Trigonal ScHf3C2S2 from first principles

The starting structure is a calculated one from the Open Quantum Materials Database.

Method
The geometry is from r2SCAN (our DFT code, 500 eV cutoff) under symmetry constraints. Values from PBEsol (our DFT code) and the machine-learned potential MACE-MPA-0 follow a separate relaxation.

Computing times, on virtual CPUs of a shared AMD EPYC server
Method | k-points | One run
r2SCAN (our DFT code) | 13×13×3 | 82 s on 1 CPU
r2SCAN (VASP) | 13×13×3 | not given
PBEsol (our DFT code) | 13×13×3 | 37 s on 1 CPU
r2SCAN+D3(BJ)-ATM+SOC (our DFT code) | 13×13×3 | 1.7 min on 2 CPUs
HSE06 (our DFT code) | 12×12×3 | 64 s on 8 CPUs
HSEsol (our DFT code) | 12×12×3 | 57 s on 8 CPUs
MACE-MPA-0 | n/a | under 1 s on 1 CPU
One run is the wall time to compute the 8-atom cell from scratch, at fixed geometry with those k-points, plus any analysis of its bands, orbitals and charges, which differs between methods.

The formation energy's elemental references include diamond-cubic C and the S8 molecule. The density of states is a broadened average over interpolated bands, and can be 20% or more from the value at the Fermi level itself.

Structure
{"space_group": "P3m1 (No. 156)", "abc_angstrom": [3.391, 3.391, 12.023], "angles": [90, 90, 120], "sites": [["C", "1c", 0.6667, 0.3333, 0.6021], ["C", "1c", 0.6667, 0.3333, 0.105], ["S", "1a", 0, 0, 0.3522], ["S", "1b", 0.3333, 0.6667, 0.8491], ["Sc", "1a", 0, 0, 0], ["Hf", "1a", 0, 0, 0.7021], ["Hf", "1b", 0.3333, 0.6667, 0.5027], ["Hf", "1b", 0.3333, 0.6667, 0.2011]]}

Stability
At 0 K, PBEsol finds no imaginary vibration at the zone centre.

Properties
Property | r2SCAN | PBEsol | MACE-MPA-0
Formation energy (eV/atom) | −1.554 | −1.448 | −1.389
Volume per atom (Å³) | 14.96 | 14.56 | 14.97
Bulk modulus (GPa) | n/a | 173 | 162
Density of states at E_F (states/eV per atom) | 0.31 | 0.32 | n/a
Shear modulus (GPa) | n/a | 129 | 110
Debye temperature from elasticity (K) | n/a | 495 | 460
Highest phonon at Γ (cm⁻¹) | n/a | 600 | 468

It has no band gap in r2SCAN, and the states at the Fermi level are mainly Hf d and Sc d. It has none in HSE06 or HSEsol either.